Relaxed structures: Na3Cr3GeO8

One point defect at a time was put into Na3Cr3GeO8: Cr vacancy (site 2 of 2); H interstitial. The perfect cell has 30 atoms. Its lattice was held, and the atoms relaxed.

A neutral Cr vacancy (site 2 of 2) in Na3Cr3GeO8 (P2/m), 30-atom cell, spin-polarized, relaxed in PBEsol (Quantum ESPRESSO):
29
Lattice="3.3413 0 5.3843 -5.0137 5.8949 0.077 -5.0137 -5.8949 0.077" pbc="T T T"
Na -2.507 -1.533 0.038
Na -2.507 1.422 0.038
Na -7.521 -1.618 0.115
Na -5.09 -0.053 0.129
Na -7.521 1.654 0.115
O -6.854 0.149 1.693
O -4.193 1.46 1.75
O -1.792 2.769 1.7
O -4.145 4.398 1.723
O -4.173 -4.388 1.776
O -1.74 -2.947 1.786
O -3.976 -1.409 1.756
O -1.664 0.035 1.764
Cr -0.836 -1.445 2.731
Cr -0.836 1.606 2.731
Ge -3.324 2.956 2.747
Ge -3.362 -2.939 2.791
Cr -8.243 -0.048 2.816
Cr -3.457 -0.048 2.8
Cr -5.85 1.421 2.808
O -0.009 0.035 3.697
O -2.493 -4.434 3.788
O -4.895 -3.126 3.838
O -2.541 -1.497 3.815
O -2.513 1.507 3.762
O -4.947 2.948 3.752
O -2.71 4.486 3.783
O -4.846 0.149 3.922
Na -6.61 -0.053 5.486

A neutral H interstitial in Na3Cr3GeO8 (P2/m), 30-atom cell, spin-polarized, relaxed in PBEsol (Quantum ESPRESSO):
31
Lattice="3.3413 0 5.3843 -5.0137 5.8949 0.077 -5.0137 -5.8949 0.077" pbc="T T T"
O -6.703 0.013 1.646
O -1.71 0.009 1.595
O -4.269 4.271 1.616
O -4.146 -4.352 1.741
O -1.816 -2.947 1.721
O -4.216 -1.477 1.659
O -4.243 1.479 1.685
O -1.786 2.944 1.66
Ge -3.424 -2.866 2.674
Cr -5.925 -1.446 2.727
Cr -0.859 -1.447 2.653
Cr -8.348 -0.041 2.723
Cr -3.399 0.021 2.698
Cr -0.873 1.464 2.663
Ge -3.41 2.935 2.672
Cr -5.921 1.459 2.777
O -4.994 -2.926 3.715
O -2.581 -1.456 3.721
O -0.033 0.02 3.723
O -2.582 1.509 3.699
O -5.001 2.948 3.737
O -2.583 4.35 3.703
O -5.075 0.001 3.812
O -2.4 -4.052 4.087
H -1.97 -3.305 4.597
Na 0.811 -1.537 5.341
Na -4.245 -1.546 5.43
Na -1.721 0.014 5.377
Na 0.705 1.54 5.368
Na -4.185 1.556 5.44
Na -1.718 5.814 5.411
